Relaxed structures: InGa2Al2Sb5

In InGa2Al2Sb5, one Ga atom in 6 (site 1 of 2) was replaced by Mg, Si or Pb. All runs used one cell of 30 atoms, in which the atoms and the lattice relaxed.

InGa2Al2Sb5 (Cm), relaxed in r2SCAN (our DFT code):
{"group": "Cm", "cell": {"a": 14.606, "b": 4.407, "c": 10.794, "beta": 119.5}, "sites": [["Al", "2a", 0.1023, 0.5, 0.4023], ["Al", "2a", 0.4034, 0, 0.6086], ["Ga", "2a", 0.1986, 0, 0.7933], ["Ga", "2a", 0.4972, 0.5, 0.997], ["In", "2a", 0.2986, 0.5, 0.1983], ["Sb", "2a", 0.003, 0, 0.7543], ["Sb", "2a", 0.0895, 0.5, 0.1465], ["Sb", "2a", 0.2019, 0, 0.5482], ["Sb", "2a", 0.2973, 0.5, 0.9361], ["Sb", "2a", 0.4084, 0, 0.3653]]}

InGa2Al2Sb5 (Cm), relaxed in r2SCAN+rVV10 (our DFT code):
{"group": "Cm", "cell": {"a": 14.546, "b": 4.389, "c": 10.75, "beta": 119.5}, "sites": [["Al", "2a", 0.1022, 0.5, 0.4023], ["Al", "2a", 0.4034, 0, 0.6089], ["Ga", "2a", 0.1986, 0, 0.7934], ["Ga", "2a", 0.4973, 0.5, 0.9971], ["In", "2a", 0.2984, 0.5, 0.198], ["Sb", "2a", 0.0032, 0, 0.7546], ["Sb", "2a", 0.0893, 0.5, 0.1463], ["Sb", "2a", 0.2019, 0, 0.5483], ["Sb", "2a", 0.2973, 0.5, 0.936], ["Sb", "2a", 0.4082, 0, 0.3652]]}

InGa2Al2Sb5 (Cm), relaxed in rev-vdW-DF2 (CP2K):
{"group": "Cm", "cell": {"a": 14.775, "b": 4.463, "c": 10.912, "beta": 119.44}, "sites": [["Al", "2a", 0.1028, 0.5, 0.4025], ["Al", "2a", 0.4033, 0, 0.6079], ["Ga", "2a", 0.1981, 0, 0.7932], ["Ga", "2a", 0.4971, 0.5, 0.9983], ["In", "2a", 0.2989, 0.5, 0.1988], ["Sb", "2a", 0.0017, 0, 0.7533], ["Sb", "2a", 0.09, 0.5, 0.1474], ["Sb", "2a", 0.2021, 0, 0.5471], ["Sb", "2a", 0.2968, 0.5, 0.9361], ["Sb", "2a", 0.4092, 0, 0.3654]]}

Mg substituting for Ga (site 1 of 2) in InGa2Al2Sb5 (Cm), 1 in 6, relaxed in r2SCAN (our DFT code):
30
Lattice="7.3314 -6.6411 -0.0055 7.3314 6.6411 -0.0055 -5.339 0 9.4078" pbc="T T T"
Ga 7.363 -2.203 0.001
Mg -0.005 0 0.012
Ga 7.363 2.203 0.001
Sb 9.966 -2.213 0.606
Sb 2.695 0 0.605
Sb 9.966 2.213 0.606
Ga 3.37 -2.2 1.915
Ga 3.37 2.2 1.915
Ga 10.622 0 1.983
Sb 6.01 -2.235 2.315
Sb 6.01 2.235 2.315
Sb 13.237 0 2.384
Al 6.655 -4.45 3.707
Al 6.632 0 3.68
Al 6.655 4.45 3.707
Sb 1.976 -2.186 4.207
Sb 1.976 2.186 4.207
Sb 9.245 0 4.265
Al 2.611 -4.395 5.593
Al 2.665 0 5.614
Al 2.611 4.395 5.593
Sb 5.251 -4.435 5.98
Sb 5.298 0 5.989
Sb 5.251 4.435 5.98
In 6.007 -2.238 7.542
In 6.007 2.238 7.542
In -1.301 0 7.553
Sb 1.442 -4.339 7.975
Sb 1.483 0 8.021
Sb 1.442 4.339 7.975

Mg substituting for Ga (site 1 of 2) in InGa2Al2Sb5 (Cm), 1 in 6, relaxed in PBEsol (our DFT code):
30
Lattice="7.2988 -6.6177 -0.0074 7.2988 6.6177 -0.0074 -5.3178 0 9.3641" pbc="T T T"
Ga 7.33 -2.193 0
Mg 14.582 0 -0.005
Ga 7.33 2.193 0
Sb 9.922 -2.205 0.601
Sb 2.677 0 0.597
Sb 9.922 2.205 0.601
Ga 3.357 -2.192 1.899
Ga 3.357 2.192 1.899
Ga 10.57 0 1.971
Sb 5.984 -2.23 2.302
Sb 5.984 2.23 2.302
Sb 13.174 0 2.371
Al 6.629 -4.434 3.69
Al 6.598 0 3.658
Al 6.629 4.434 3.69
Sb 1.972 -2.176 4.18
Sb 9.2 0 4.242
Sb 1.972 2.176 4.18
Al 2.595 -4.379 5.561
Al 2.652 0 5.589
Al 2.595 4.379 5.561
Sb 5.226 -4.42 5.953
Sb 5.277 0 5.966
Sb 5.226 4.42 5.953
In 5.977 -2.232 7.507
In -1.296 0 7.517
In 5.977 2.232 7.507
Sb 1.433 -4.321 7.937
Sb 1.433 4.321 7.937
Sb 1.473 0 7.985

Mg substituting for Ga (site 1 of 2) in InGa2Al2Sb5 (Cm), 1 in 6, relaxed in r2SCAN+rVV10 (our DFT code):
30
Lattice="7.3015 -6.6147 -0.0062 7.3015 6.6147 -0.0062 -5.3182 0 9.3681" pbc="T T T"
Ga 7.333 -2.193 0.002
Mg 14.595 0 -0.003
Ga 7.333 2.193 0.002
Sb 9.924 -2.204 0.604
Sb 2.681 0 0.602
Sb 9.924 2.204 0.604
Ga 3.356 -2.192 1.904
Ga 3.356 2.192 1.904
Ga 10.575 0 1.973
Sb 5.984 -2.227 2.303
Sb 5.984 2.227 2.303
Sb 13.18 0 2.369
Al 6.629 -4.432 3.689
Al 6.602 0 3.661
Al 6.629 4.432 3.689
Sb 1.969 -2.177 4.186
Sb 9.204 0 4.245
Sb 1.969 2.177 4.186
Al 2.599 -4.378 5.567
Al 2.654 0 5.591
Al 2.599 4.378 5.567
Sb 5.23 -4.417 5.954
Sb 5.278 0 5.966
Sb 5.23 4.417 5.954
In 5.982 -2.23 7.513
In -1.294 0 7.522
In 5.982 2.23 7.513
Sb 1.436 -4.32 7.942
Sb 1.436 4.32 7.942
Sb 1.478 0 7.989

Si substituting for Ga (site 1 of 2) in InGa2Al2Sb5 (Cm), 1 in 6, relaxed in r2SCAN (our DFT code):
30
Lattice="7.3069 -6.6565 -0.002 7.3069 6.6565 -0.002 -5.3166 0 9.4073" pbc="T T T"
Ga 7.33 -2.205 0.034
Si 0.028 0 0.012
Ga 7.33 2.205 0.034
Sb 9.928 -2.22 0.595
Sb 2.586 0 0.606
Sb 9.928 2.22 0.595
Ga 10.614 0 1.907
Ga 3.273 -2.238 1.961
Ga 3.273 2.238 1.961
Sb 5.941 -2.203 2.306
Sb 13.298 0 2.281
Sb 5.941 2.203 2.306
Al 6.651 -4.412 3.659
Al 6.646 0 3.675
Al 6.651 4.412 3.659
Sb 9.282 0 4.236
Sb 1.951 -2.232 4.284
Sb 1.951 2.232 4.284
Al 2.655 -4.459 5.625
Al 2.623 0 5.63
Al 2.655 4.459 5.625
Sb 5.294 -4.437 5.957
Sb 5.27 0 5.96
Sb 5.294 4.437 5.957
In 5.981 -2.207 7.532
In -1.334 0 7.527
In 5.981 2.207 7.532
Sb 1.446 0 8.035
Sb 1.475 -4.452 8.054
Sb 1.475 4.452 8.054

Si substituting for Ga (site 1 of 2) in InGa2Al2Sb5 (Cm), 1 in 6, relaxed in PBEsol (our DFT code):
30
Lattice="7.2754 -6.6331 -0.0016 7.2754 6.6331 -0.0016 -5.2933 0 9.3667" pbc="T T T"
Ga 7.297 -2.199 0.035
Si 0.027 0 0.013
Ga 7.297 2.199 0.035
Sb 9.886 -2.214 0.59
Sb 2.575 0 0.608
Sb 9.886 2.214 0.59
Ga 10.57 0 1.892
Ga 3.254 -2.231 1.953
Ga 3.254 2.231 1.953
Sb 5.909 -2.193 2.294
Sb 13.24 0 2.27
Sb 5.909 2.193 2.294
Al 6.624 -4.395 3.638
Al 6.624 4.395 3.638
Al 6.623 0 3.656
Sb 9.25 0 4.213
Sb 1.944 -2.227 4.269
Sb 1.944 2.227 4.269
Al 2.647 -4.447 5.604
Al 2.608 0 5.606
Al 2.647 4.447 5.604
Sb 5.279 -4.422 5.935
Sb 5.249 0 5.934
Sb 5.279 4.422 5.935
In 5.955 -2.197 7.499
In -1.332 0 7.499
In 5.955 2.197 7.499
Sb 1.466 -4.44 8.023
Sb 1.436 0 8.004
Sb 1.466 4.44 8.023

Si substituting for Ga (site 1 of 2) in InGa2Al2Sb5 (Cm), 1 in 6, relaxed in r2SCAN+rVV10 (our DFT code):
30
Lattice="7.2728 -6.6349 -0.0033 7.2728 6.6349 -0.0033 -5.2935 0 9.3628" pbc="T T T"
Ga 7.294 -2.195 0.03
Si 0.026 0 0.008
Ga 7.294 2.195 0.03
Sb 9.881 -2.212 0.592
Sb 2.574 0 0.606
Sb 9.881 2.212 0.592
Ga 3.255 -2.231 1.95
Ga 10.565 0 1.895
Ga 3.255 2.231 1.95
Sb 5.91 -2.195 2.29
Sb 13.234 0 2.266
Sb 5.91 2.195 2.29
Al 6.619 -4.398 3.636
Al 6.619 4.398 3.636
Al 6.615 0 3.653
Sb 9.24 0 4.214
Sb 1.942 -2.225 4.263
Sb 1.942 2.225 4.263
Al 2.641 -4.444 5.599
Al 2.61 0 5.602
Al 2.641 4.444 5.599
Sb 5.271 -4.423 5.928
Sb 5.248 0 5.932
Sb 5.271 4.423 5.928
In 5.954 -2.201 7.498
In -1.33 0 7.495
In 5.954 2.201 7.498
Sb 1.468 -4.433 8.018
Sb 1.438 0 7.997
Sb 1.468 4.433 8.018

Si substituting for Ga (site 1 of 2) in InGa2Al2Sb5 (Cm), 1 in 6, relaxed in rev-vdW-DF2 (CP2K):
30
Lattice="7.3937 -6.7367 0.0046 7.3937 6.7367 0.0046 -5.3714 0 9.5165" pbc="T T T"
Ga 7.428 -2.237 0.027
Si 0.03 0 0.025
Ga 7.428 2.237 0.027
Sb 10.056 -2.25 0.61
Sb 2.618 0 0.618
Sb 10.056 2.25 0.61
Ga 10.764 0 1.928
Ga 3.318 -2.261 1.992
Ga 3.318 2.261 1.992
Sb 6.025 -2.226 2.342
Sb -1.312 0 2.334
Sb 6.025 2.226 2.342
Al 6.734 -4.456 3.717
Al 6.733 0 3.727
Al 6.734 4.456 3.717
Sb 9.398 0 4.294
Sb 1.97 -2.265 4.353
Sb 1.97 2.265 4.353
Al 2.688 -4.523 5.697
Al 2.645 0 5.697
Al 2.688 4.523 5.697
Sb 5.354 -4.489 6.032
Sb 5.322 0 6.024
Sb 5.354 4.489 6.032
In 6.051 -2.226 7.621
In -1.353 0 7.613
In 6.051 2.226 7.621
Sb 1.493 -4.52 8.147
Sb 1.463 0 8.123
Sb 1.493 4.52 8.147

Pb substituting for Ga (site 1 of 2) in InGa2Al2Sb5 (Cm), 1 in 6, relaxed in r2SCAN (our DFT code):
30
Lattice="7.3398 -6.7224 -0.0039 7.3398 6.7224 -0.0039 -5.343 0 9.4658" pbc="T T T"
Ga 7.379 -2.166 0.04
Ga 7.379 2.166 0.04
Sb 9.986 -2.226 0.622
Sb 2.836 0 0.619
Sb 9.986 2.226 0.622
Ga 3.353 -2.26 1.952
Ga 10.615 0 1.995
Ga 3.353 2.26 1.952
Sb 6.009 -2.249 2.342
Sb 6.009 2.249 2.342
Sb 13.235 0 2.528
Al 6.68 -4.459 3.745
Al 6.643 0 3.702
Al 6.68 4.459 3.745
Sb 1.987 -2.207 4.25
Sb 9.259 0 4.3
Sb 1.987 2.207 4.25
Al 2.629 -4.447 5.592
Al 2.629 4.447 5.592
Al 2.681 0 5.656
Sb 5.262 -4.479 6.01
Sb 5.322 0 6.028
Sb 5.262 4.479 6.01
In -1.305 0 7.531
In 5.961 -2.263 7.58
In 5.961 2.263 7.58
Sb 1.416 -4.227 7.965
Sb 1.416 4.227 7.965
Sb 1.479 0 8.059
Pb 9.316 0 9.416

Pb substituting for Ga (site 1 of 2) in InGa2Al2Sb5 (Cm), 1 in 6, relaxed in PBEsol (our DFT code):
30
Lattice="7.3317 -6.6767 -0.0033 7.3317 6.6767 -0.0033 -5.3364 0 9.4374" pbc="T T T"
Ga 7.37 -2.166 0.045
Ga 7.37 2.166 0.045
Sb 9.971 -2.219 0.613
Sb 2.84 0 0.621
Sb 9.971 2.219 0.613
Ga 3.348 -2.251 1.955
Ga 10.594 0 1.973
Ga 3.348 2.251 1.955
Sb 5.997 -2.238 2.331
Sb 5.997 2.238 2.331
Sb 13.212 0 2.507
Al 6.678 -4.426 3.736
Al 6.636 0 3.685
Al 6.678 4.426 3.736
Sb 1.985 -2.195 4.247
Sb 1.985 2.195 4.247
Sb 9.247 0 4.272
Al 2.633 -4.432 5.574
Al 2.678 0 5.647
Al 2.633 4.432 5.574
Sb 5.263 -4.456 5.996
Sb 5.315 0 6.002
Sb 5.263 4.456 5.996
In -1.287 0 7.518
In 5.948 -2.242 7.557
In 5.948 2.242 7.557
Sb 1.402 -4.228 7.935
Sb 1.402 4.228 7.935
Sb 1.483 0 8.045
Pb 9.329 0 9.409

Pb substituting for Ga (site 1 of 2) in InGa2Al2Sb5 (Cm), 1 in 6, relaxed in r2SCAN+rVV10 (our DFT code):
30
Lattice="7.3039 -6.6982 -0.0059 7.3039 6.6982 -0.0059 -5.3196 0 9.4191" pbc="T T T"
Ga 7.344 -2.153 0.042
Ga 7.344 2.153 0.042
Sb 9.938 -2.216 0.621
Sb 2.813 0 0.612
Sb 9.938 2.216 0.621
Ga 3.333 -2.25 1.936
Ga 3.333 2.25 1.936
Ga 10.565 0 1.985
Sb 5.975 -2.241 2.327
Sb 5.975 2.241 2.327
Sb 13.173 0 2.508
Al 6.648 -4.443 3.72
Al 6.607 0 3.679
Al 6.648 4.443 3.72
Sb 1.979 -2.198 4.227
Sb 1.979 2.198 4.227
Sb 9.211 0 4.278
Al 2.614 -4.431 5.561
Al 2.67 0 5.628
Al 2.614 4.431 5.561
Sb 5.237 -4.463 5.978
Sb 5.3 0 6.001
Sb 5.237 4.463 5.978
In 5.931 -2.257 7.545
In -1.301 0 7.493
In 5.931 2.257 7.545
Sb 1.408 -4.201 7.926
Sb 1.408 4.201 7.926
Sb 1.471 0 8.02
Pb 9.257 0 9.352

Pb substituting for Ga (site 1 of 2) in InGa2Al2Sb5 (Cm), 1 in 6, relaxed in rev-vdW-DF2 (CP2K):
30
Lattice="7.453 -6.7869 0.0042 7.453 6.7869 0.0042 -5.4149 0 9.5979" pbc="T T T"
Ga 7.499 -2.205 0.042
Ga 7.499 2.205 0.042
Sb 10.144 -2.251 0.627
Sb 2.898 0 0.645
Sb 10.144 2.251 0.627
Ga 3.42 -2.302 1.992
Ga 10.789 0 2.013
Ga 3.42 2.302 1.992
Sb 6.115 -2.275 2.389
Sb 6.115 2.275 2.389
Sb -1.455 0 2.58
Al 6.79 -4.493 3.824
Al 6.753 0 3.762
Al 6.79 4.493 3.824
Sb 2.014 -2.238 4.332
Sb 2.014 2.238 4.332
Sb 9.402 0 4.36
Al 2.675 -4.509 5.677
Al 2.714 0 5.74
Al 2.675 4.509 5.677
Sb 5.342 -4.529 6.105
Sb 5.386 0 6.094
Sb 5.342 4.529 6.105
In -1.306 0 7.649
In 6.043 -2.273 7.681
In 6.043 2.273 7.681
Sb 1.428 -4.313 8.07
Sb 1.428 4.313 8.07
Sb 1.515 0 8.175
Pb -5.404 0 9.592
